Relaxed structures: ScFe2Pt9

The amount of Co in ScFe2Pt9 was varied, by putting it in place of one Pt atom (site 4 of 4) in cells of 48, 24 and 12 atoms. In each cell the atoms and the lattice relaxed.

ScFe2Pt9 (P4/mmm), spin-polarized, not the ground state, relaxed in LDA (VASP):
{"group": "P4/mmm", "cell": {"a": 3.864, "c": 11.631}, "sites": [["Fe", "2g", 0, 0, 0.3362], ["Pt", "1c", 0.5, 0.5, 0], ["Pt", "2e", 0, 0.5, 0.5], ["Pt", "2h", 0.5, 0.5, 0.3365], ["Pt", "4i", 0, 0.5, 0.1734], ["Sc", "1a", 0, 0, 0]]}

ScFe2Pt9 (P4/mmm), spin-polarized, not the ground state, relaxed in r2SCAN+rVV10 (our DFT code):
{"group": "P4/mmm", "cell": {"a": 3.909, "c": 11.701}, "sites": [["Fe", "2g", 0, 0, 0.3359], ["Pt", "1c", 0.5, 0.5, 0], ["Pt", "2e", 0, 0.5, 0.5], ["Pt", "2h", 0.5, 0.5, 0.3361], ["Pt", "4i", 0, 0.5, 0.1732], ["Sc", "1a", 0, 0, 0]]}

ScFe2Pt9 (P4/mmm), spin-polarized, not the ground state, relaxed in mBEEF (VASP):
{"group": "P4/mmm", "cell": {"a": 3.876, "c": 11.618}, "sites": [["Fe", "2g", 0, 0, 0.3358], ["Pt", "1c", 0.5, 0.5, 0], ["Pt", "2e", 0, 0.5, 0.5], ["Pt", "2h", 0.5, 0.5, 0.3365], ["Pt", "4i", 0, 0.5, 0.1739], ["Sc", "1a", 0, 0, 0]]}

ScFe2Pt9 (P4/mmm), spin-polarized, not the ground state, relaxed in HSE12 (our DFT code):
{"group": "P4/mmm", "cell": {"a": 3.919, "c": 11.73}, "sites": [["Fe", "2g", 0, 0, 0.3354], ["Pt", "1c", 0.5, 0.5, 0], ["Pt", "2e", 0, 0.5, 0.5], ["Pt", "2h", 0.5, 0.5, 0.3357], ["Pt", "4i", 0, 0.5, 0.1726], ["Sc", "1a", 0, 0, 0]]}

ScFe2Pt9 (P4/mmm), spin-polarized, not the ground state, relaxed in HSE06 (our DFT code):
{"group": "P4/mmm", "cell": {"a": 3.921, "c": 11.743}, "sites": [["Fe", "2g", 0, 0, 0.3355], ["Pt", "1c", 0.5, 0.5, 0], ["Pt", "2e", 0, 0.5, 0.5], ["Pt", "2h", 0.5, 0.5, 0.3358], ["Pt", "4i", 0, 0.5, 0.1728], ["Sc", "1a", 0, 0, 0]]}

Co substituting for Pt (site 4 of 4) in ScFe2Pt9 (P4/mmm), 2.78% Co, spin-polarized, not the ground state, relaxed in r2SCAN (our DFT code):
48
Lattice="0 7.8299 0 -7.8326 0 0 -3.9163 -3.915 11.7436" pbc="T T T"
Sc -3.916 0.014 0.007
Pt -5.915 1.957 0.028
Pt -1.917 1.957 0.028
Sc -3.916 3.901 0.007
Pt -5.867 5.872 0.013
Pt -1.966 5.872 0.013
Pt -5.922 0.026 2.032
Pt -1.911 0.026 2.032
Pt -3.916 1.957 2.043
Pt -5.922 3.889 2.032
Pt -1.911 3.889 2.032
Pt -7.833 5.872 2.029
Pt -3.916 5.872 2.025
Co -7.833 1.957 2.112
Fe -7.833 0.031 3.918
Fe -3.916 0 3.937
Pt -5.918 1.957 3.927
Pt -1.914 1.957 3.927
Fe -7.833 3.884 3.918
Fe -3.916 3.915 3.937
Pt -5.87 5.872 3.929
Pt -1.962 5.872 3.929
Pt -5.872 0.004 5.86
Pt -1.961 0.004 5.86
Pt -7.833 1.957 5.882
Pt -3.916 1.957 5.877
Pt -5.872 3.911 5.86
Pt -1.961 3.911 5.86
Pt -7.833 5.872 5.86
Pt -3.916 5.872 5.854
Pt -9.801 -1.957 7.79
Pt -5.864 -1.957 7.79
Fe -7.833 -0.004 7.795
Fe -3.916 0 7.795
Pt -9.787 1.957 7.803
Pt -5.878 1.957 7.803
Fe -7.833 3.919 7.795
Fe -3.916 3.915 7.795
Pt -7.833 -1.957 9.695
Pt -3.916 -1.957 9.718
Pt -9.789 -0.006 9.722
Pt -5.876 -0.006 9.722
Pt -7.833 1.957 9.724
Pt -3.916 1.957 9.719
Pt -9.789 3.921 9.722
Pt -5.876 3.921 9.722
Sc -3.916 0.006 11.742
Sc -3.916 3.909 11.742

Co substituting for Pt (site 4 of 4) in ScFe2Pt9 (P4/mmm), 2.78% Co, spin-polarized, not the ground state, relaxed in PBEsol (our DFT code):
48
Lattice="0 7.7604 0 -7.7776 0 0 -3.8888 -3.8802 11.6631" pbc="T T T"
Sc -7.778 0.006 0.011
Sc -3.889 0.011 0.007
Pt -5.869 1.94 0.026
Pt -1.909 1.94 0.026
Sc -7.778 3.875 0.011
Sc -3.889 3.87 0.007
Pt -5.829 5.82 0.012
Pt -1.948 5.82 0.012
Pt -5.873 0.026 2.02
Pt -1.905 0.026 2.02
Pt -3.889 1.94 2.023
Pt -5.873 3.854 2.02
Pt -1.905 3.854 2.02
Pt -7.778 5.82 2.025
Pt -3.889 5.82 2.014
Co -7.778 1.94 2.138
Fe -3.889 -0.002 3.908
Fe -7.778 0.057 3.867
Pt -5.866 1.94 3.904
Pt -1.912 1.94 3.904
Fe -7.778 3.823 3.867
Fe -3.889 3.882 3.908
Pt -5.83 5.82 3.906
Pt -1.948 5.82 3.906
Pt -5.832 0.003 5.82
Pt -1.946 0.003 5.82
Pt -7.778 1.94 5.841
Pt -3.889 1.94 5.827
Pt -5.832 3.877 5.82
Pt -1.946 3.877 5.82
Pt -7.778 5.82 5.82
Pt -3.889 5.82 5.817
Pt -9.729 -1.94 7.734
Pt -5.826 -1.94 7.734
Fe -7.778 -0.009 7.737
Fe -3.889 0.002 7.741
Pt -9.722 1.94 7.745
Pt -5.833 1.94 7.745
Fe -7.778 3.889 7.737
Fe -3.889 3.878 7.741
Pt -7.778 -1.94 9.633
Pt -3.889 -1.94 9.649
Pt -9.72 -0.005 9.653
Pt -5.835 -0.005 9.653
Pt -7.778 1.94 9.651
Pt -3.889 1.94 9.654
Pt -9.72 3.885 9.653
Pt -5.835 3.885 9.653

Co substituting for Pt (site 4 of 4) in ScFe2Pt9 (P4/mmm), 5.56% Co, spin-polarized, not the ground state, relaxed in r2SCAN (our DFT code):
24
Lattice="3.9107 3.9055 0 3.9107 -3.9055 0 0 3.9055 -11.7293" pbc="T T T"
Pt 2.008 1.953 -11.692
Pt 5.813 1.953 -11.692
Sc 3.911 3.931 -11.722
Sc 3.911 7.785 -11.722
Pt 1.955 3.905 -9.701
Pt 5.866 3.905 -9.701
Pt 3.911 5.858 -9.689
Co 3.911 1.953 -9.625
Fe 3.911 0.041 -7.831
Pt 2 1.953 -7.819
Pt 5.821 1.953 -7.819
Fe 3.911 3.864 -7.831
Pt 3.911 1.953 -5.861
Pt 1.955 3.905 -5.888
Pt 5.866 3.905 -5.888
Pt 3.911 5.858 -5.879
Fe 3.911 -0.011 -3.95
Pt 1.947 1.953 -3.943
Pt 5.874 1.953 -3.943
Fe 3.911 3.916 -3.95
Pt 3.911 -1.953 -2.011
Pt 1.955 0 -2.006
Pt 5.866 0 -2.006
Pt 3.911 1.953 -2.04

Co substituting for Pt (site 4 of 4) in ScFe2Pt9 (P4/mmm), 5.56% Co, spin-polarized, not the ground state, relaxed in PBEsol (our DFT code):
24
Lattice="3.8861 3.8772 0 3.8861 -3.8772 0 0 3.8772 -11.6195" pbc="T T T"
Pt 1.987 1.939 -11.582
Pt 5.785 1.939 -11.582
Sc 3.886 3.89 -11.603
Sc 3.886 7.742 -11.603
Pt 1.943 3.877 -9.606
Pt 5.829 3.877 -9.606
Pt 3.886 5.816 -9.597
Co 3.886 1.939 -9.506
Fe 3.886 0.065 -7.777
Fe 3.886 3.813 -7.777
Pt 1.98 1.939 -7.744
Pt 5.792 1.939 -7.744
Pt 3.886 1.939 -5.807
Pt 1.943 3.877 -5.831
Pt 5.829 3.877 -5.831
Pt 3.886 5.816 -5.828
Fe 3.886 -0.013 -3.917
Pt 1.939 1.939 -3.908
Pt 5.833 1.939 -3.908
Fe 3.886 3.89 -3.917
Pt 3.886 -1.939 -1.998
Pt 1.943 0 -1.992
Pt 5.829 0 -1.992
Pt 3.886 1.939 -2.015

Co substituting for Pt (site 4 of 4) in ScFe2Pt9 (P4/mmm), 11.1% Co, spin-polarized, not the ground state, relaxed in r2SCAN (our DFT code):
12
Lattice="3.8862 0 0 0 3.8856 0 0 0 11.7426" pbc="T T T"
Sc 0 0 0.024
Pt 1.943 1.943 0.065
Pt 1.943 0 2.029
Co 0 1.943 2.106
Fe 0 0 3.869
Pt 1.943 1.943 3.883
Pt 1.943 0 5.828
Pt 0 1.943 5.858
Fe 0 0 7.781
Pt 1.943 1.943 7.793
Pt 0 1.943 9.722
Pt 1.943 0 9.754

Co substituting for Pt (site 4 of 4) in ScFe2Pt9 (P4/mmm), 11.1% Co, spin-polarized, not the ground state, relaxed in PBEsol (our DFT code):
12
Lattice="3.8635 0 0 0 3.8487 0 0 0 11.6222" pbc="T T T"
Sc 0 0 0.045
Pt 1.932 1.924 0.069
Pt 1.932 0 2.011
Co 0 1.924 2.109
Fe 0 0 3.791
Pt 1.932 1.924 3.838
Pt 1.932 0 5.768
Pt 0 1.924 5.789
Fe 0 0 7.697
Pt 1.932 1.924 7.713
Pt 0 1.924 9.63
Pt 1.932 0 9.652

Co substituting for Pt (site 4 of 4) in ScFe2Pt9 (P4/mmm), 11.1% Co, spin-polarized, not the ground state, relaxed in LDA (VASP):
12
Lattice="3.8354 0 0 0 3.8223 0 0 0 11.5473" pbc="T T T"
Sc 0 0 0.052
Pt 1.918 1.911 0.073
Pt 1.918 0 2.002
Co 0 1.911 2.102
Fe 0 0 3.756
Pt 1.918 1.911 3.81
Pt 1.918 0 5.729
Pt 0 1.911 5.749
Fe 0 0 7.646
Pt 1.918 1.911 7.661
Pt 1.918 0 9.589
Pt 0 1.911 9.567

Co substituting for Pt (site 4 of 4) in ScFe2Pt9 (P4/mmm), 11.1% Co, spin-polarized, not the ground state, relaxed in r2SCAN+rVV10 (our DFT code):
12
Lattice="3.8725 0 0 0 3.8707 0 0 0 11.6961" pbc="T T T"
Sc 0 0 0.028
Pt 1.936 1.935 0.065
Pt 1.936 0 2.02
Co 0 1.935 2.095
Fe 0 0 3.851
Pt 1.936 1.935 3.868
Pt 1.936 0 5.805
Pt 0 1.935 5.834
Fe 0 0 7.751
Pt 1.936 1.935 7.762
Pt 1.936 0 9.715
Pt 0 1.935 9.685

Co substituting for Pt (site 4 of 4) in ScFe2Pt9 (P4/mmm), 11.1% Co, spin-polarized, not the ground state, relaxed in mBEEF (VASP):
12
Lattice="3.8561 0 0 0 3.8277 0 0 0 11.6443" pbc="T T T"
Sc 0 0 0.016
Pt 1.928 1.914 0.043
Pt 1.928 0 2.026
Co 0 1.914 2.08
Fe 0 0 3.862
Pt 1.928 1.914 3.876
Pt 1.928 0 5.791
Pt 0 1.914 5.819
Fe 0 0 7.717
Pt 1.928 1.914 7.724
Pt 0 1.914 9.614
Pt 1.928 0 9.654

Co substituting for Pt (site 4 of 4) in ScFe2Pt9 (P4/mmm), 11.1% Co, spin-polarized, not the ground state, relaxed in HSE12 (our DFT code):
12
Lattice="3.8501 0 0 0 3.9248 0 0 0 11.8212" pbc="T T T"
Pt 1.925 1.962 0.04
Pt 1.925 0 2.028
Co 0 1.962 2.066
Pt 1.925 1.962 3.929
Fe 0 0 4.005
Pt 1.925 0 5.88
Pt 0 1.962 5.923
Pt 1.925 1.962 7.844
Fe 0 0 7.854
Pt 1.925 0 9.805
Pt 0 1.962 9.775
Sc 0 0 11.778

Co substituting for Pt (site 4 of 4) in ScFe2Pt9 (P4/mmm), 11.1% Co, spin-polarized, not the ground state, relaxed in HSE06 (our DFT code):
12
Lattice="3.8643 0 0 0 3.917 0 0 0 11.7933" pbc="T T T"
Pt 1.932 1.958 0.047
Pt 1.932 0 2.027
Co 0 1.958 2.068
Pt 1.932 1.958 3.912
Fe 0 0 3.973
Pt 1.932 0 5.862
Pt 0 1.958 5.9
Fe 0 0 7.833
Pt 1.932 1.958 7.827
Pt 1.932 0 9.788
Pt 0 1.958 9.756
Sc 0 0 11.766
